Relaxed structures: NaSb

Biaxial strain was applied to NaSb in the (001) plane. Positive strain is tensile. The atoms and the rest of the lattice relaxed, so that the only stress is the imposed one.

NaSb (P4/mmm), -1% biaxial strain in the (001) plane, relaxed in PBEsol (VASP):
{"group": "P4/mmm", "cell": {"a": 3.205, "c": 4.825}, "sites": [["Na", "1d", 0.5, 0.5, 0.5], ["Sb", "1a", 0, 0, 0]]}

NaSb (P4/mmm), +1% biaxial strain in the (001) plane, relaxed in PBEsol (VASP):
{"group": "P4/mmm", "cell": {"a": 3.27, "c": 4.788}, "sites": [["Na", "1d", 0.5, 0.5, 0.5], ["Sb", "1a", 0, 0, 0]]}

NaSb (P4/mmm), +2% biaxial strain in the (001) plane, relaxed in PBEsol (VASP):
{"group": "P4/mmm", "cell": {"a": 3.302, "c": 4.772}, "sites": [["Na", "1d", 0.5, 0.5, 0.5], ["Sb", "1a", 0, 0, 0]]}

NaSb (P4/mmm), +2% biaxial strain in the (001) plane, other dimensions held, relaxed in PBEsol (VASP):
{"group": "P4/mmm", "cell": {"a": 3.302, "c": 4.806}, "sites": [["Na", "1d", 0.5, 0.5, 0.5], ["Sb", "1a", 0, 0, 0]]}
